Relaxed structures: InGa2Al2As5

The amount of Si in InGa2Al2As5 was varied, by putting it in place of one Ga atom (site 1 of 2) in cells of 30 and 20 atoms. In each cell the atoms and the lattice relaxed.

Si substituting for Ga (site 1 of 2) in InGa2Al2As5 (R3m), 16.7% Si, relaxed in LDA (VASP):
30
Lattice="0.0104 7.0066 -0.0006 6.0836 3.5123 -0.0012 -2.0253 -1.1693 -16.4389" pbc="T T T"
As 0.05 4.696 -15.796
As 4.027 4.699 -15.792
As 2.041 8.139 -15.792
In 0.025 4.681 -13.169
In 4.037 4.69 -13.166
In 2.038 8.152 -13.166
As -0.014 0.009 -12.169
As 2.032 3.49 -12.17
As 4.08 7.023 -12.163
Ga -0.007 0 -9.738
Ga 2.028 3.5 -9.738
Ga 4.064 7.013 -9.729
As 0.007 2.334 -8.975
As 4.056 2.345 -8.975
As 2.033 5.841 -8.989
Al 0.012 2.334 -6.53
Al 4.058 2.35 -6.531
Al 2.032 5.84 -6.539
As 0.003 4.669 -5.748
As 4.063 4.693 -5.748
As 2.054 8.173 -5.748
Al 2.022 1.175 -3.307
Al 0.017 4.677 -3.307
Al 4.06 4.67 -3.307
As 0.004 0.003 -2.559
As 2.036 3.508 -2.559
As 4.068 7.016 -2.487
Ga -0.005 -0.002 -0.14
Ga 2.028 3.503 -0.141
Si 4.06 7.011 -0.102

Si substituting for Ga (site 1 of 2) in InGa2Al2As5 (R3m), 25% Si, relaxed in LDA (VASP):
20
Lattice="2.0329 3.5212 0 -2.0329 3.5212 0 0 2.3474 32.584" pbc="T T T"
As 0 2.347 0.672
In 0 2.347 3.275
As 0 4.695 4.273
Ga 0 4.695 6.688
As 0 7.042 7.453
Al 0 7.042 9.889
As 0 2.347 10.678
Al 0 2.347 13.114
As 0 4.695 13.858
Si 0 4.695 16.225
As 0 7.042 16.819
In 0 7.042 19.449
As 0 2.347 20.428
Ga 0 2.347 22.864
As 0 4.695 23.603
Al 0 4.695 26.054
As 0 7.042 26.827
Al 0 7.042 29.279
As 0 2.347 30.048
Ga 0 2.347 32.492
